Relaxed structures: InGa3P2Sb2

One point defect at a time was put into InGa3P2Sb2: P vacancy; P-on-Sb antisite. The perfect cell has 32 atoms. Its lattice was held, and the atoms relaxed.

A neutral P vacancy in InGa3P2Sb2 (P-4m2), 32-atom cell, relaxed in r2SCAN:
31
Lattice="0 8.3574 0 -8.3574 0 0 4.1787 4.1787 11.8097" pbc="T T T"
Ga -6.315 6.174 0.072
Ga -2.042 6.359 0.072
Sb -2.15 4.206 1.573
Sb -6.207 8.327 1.573
Sb -6.499 4.08 1.696
Sb -1.858 8.453 1.696
Ga -4.277 4.165 3.117
Ga -4.08 8.368 3.117
Ga -0.259 4.097 3.45
Ga 0.26 8.436 3.45
P -4.178 2.088 4.379
P -4.178 6.266 4.406
P 0 6.266 4.464
In -1.864 2.321 5.614
In 1.864 10.212 5.614
In 2.09 6.176 5.934
In -2.09 6.357 5.934
P 2.007 3.984 7.278
P -2.007 8.548 7.278
P -2.098 4.221 7.371
P 2.098 8.312 7.371
Ga -4.235 4.11 8.561
Ga -0.024 4.151 8.648
Ga -4.121 8.423 8.561
Ga 0.024 8.382 8.648
Sb -4.178 6.266 10.125
Sb 0 6.266 10.235
Sb -4.178 10.445 10.241
Sb 0 10.445 10.318
Ga -2.121 6.238 11.795
Ga 2.122 6.295 11.795

A neutral P vacancy in InGa3P2Sb2 (P-4m2), 32-atom cell, relaxed in PBEsol:
31
Lattice="0 8.3334 0 -8.3334 0 0 4.1667 4.1667 11.7416" pbc="T T T"
Ga -6.309 6.14 0.094
Ga -2.024 6.357 0.094
Sb -2.112 4.197 1.572
Sb -6.22 8.3 1.572
Sb -6.512 4.046 1.709
Sb -1.821 8.451 1.709
Ga -4.263 4.153 3.094
Ga -4.069 8.344 3.094
Ga -0.279 4.009 3.526
Ga 0.279 8.488 3.526
P -4.166 2.082 4.35
P -4.166 6.248 4.375
P 0 6.248 4.402
In -1.854 2.325 5.557
In 1.854 10.172 5.557
In 2.07 6.154 5.889
In -2.069 6.343 5.889
P 1.991 3.958 7.215
P -1.99 8.539 7.215
P -2.097 4.21 7.318
P 2.098 8.287 7.318
Ga -4.232 4.097 8.487
Ga -4.1 8.4 8.487
Ga -0.029 4.132 8.585
Ga 0.029 8.365 8.585
Sb -4.166 6.248 10.049
Sb 0 6.248 10.17
Sb -4.166 10.415 10.173
Sb 0 10.415 10.277
Ga -2.118 6.213 11.719
Ga 2.119 6.283 11.719

A neutral P-on-Sb antisite in InGa3P2Sb2 (P-4m2), 32-atom cell, relaxed in r2SCAN:
32
Lattice="0 8.3574 0 -8.3574 0 0 4.1787 4.1787 11.8097" pbc="T T T"
Ga -6.265 2.089 0.014
Ga -2.092 2.089 0.014
Sb -6.232 4.219 1.531
Sb -2.126 4.219 1.531
Sb -6.232 8.317 1.531
Sb -2.126 8.317 1.531
Ga 0 4.224 3.087
Ga 0 8.313 3.087
Ga -4.179 4.19 3.172
Ga -4.179 8.346 3.172
P 0 2.089 4.333
P -4.179 2.089 4.42
P 0 6.268 4.419
P -4.179 6.268 4.487
In -2.067 2.089 5.885
In 2.067 2.089 5.885
In -2.055 6.268 5.968
In 2.055 6.268 5.968
P -2.059 4.143 7.437
P 2.059 4.143 7.437
P -2.059 8.393 7.437
P 2.059 8.393 7.437
Ga -4.179 4.16 8.66
Ga -4.179 8.376 8.66
Ga 0 4.056 8.78
Ga 0 8.48 8.78
Sb -4.179 6.268 10.236
P 0 10.447 10.213
Sb 0 6.268 10.252
Sb -4.179 10.447 10.25
Ga -1.93 10.447 11.672
Ga 1.93 10.447 11.672

A neutral P-on-Sb antisite in InGa3P2Sb2 (P-4m2), 32-atom cell, relaxed in PBEsol:
32
Lattice="0 8.3334 0 -8.3334 0 0 4.1667 4.1667 11.7416" pbc="T T T"
Ga -6.247 2.083 0.016
Ga -2.087 2.083 0.016
Sb -6.212 4.21 1.524
Sb -2.121 4.21 1.524
Sb -6.212 8.29 1.524
Sb -2.121 8.29 1.524
Ga 0 4.212 3.075
Ga 0 8.288 3.075
Ga -4.167 4.179 3.165
Ga -4.167 8.321 3.165
P 0 2.083 4.306
P -4.167 2.083 4.398
P 0 6.25 4.397
P -4.167 6.25 4.469
In -2.059 2.083 5.85
In 2.059 2.083 5.85
In -2.048 6.25 5.936
In 2.048 6.25 5.936
P -2.053 4.131 7.391
P 2.053 4.131 7.391
P -2.053 8.369 7.391
P 2.053 8.369 7.391
Ga -4.167 4.147 8.603
Ga -4.167 8.353 8.603
Ga 0 4.043 8.723
Ga 0 8.457 8.723
P 0 10.417 10.147
Sb -4.167 6.25 10.173
Sb 0 6.25 10.187
Sb -4.167 10.417 10.192
Ga -1.92 10.417 11.6
Ga 1.92 10.417 11.6
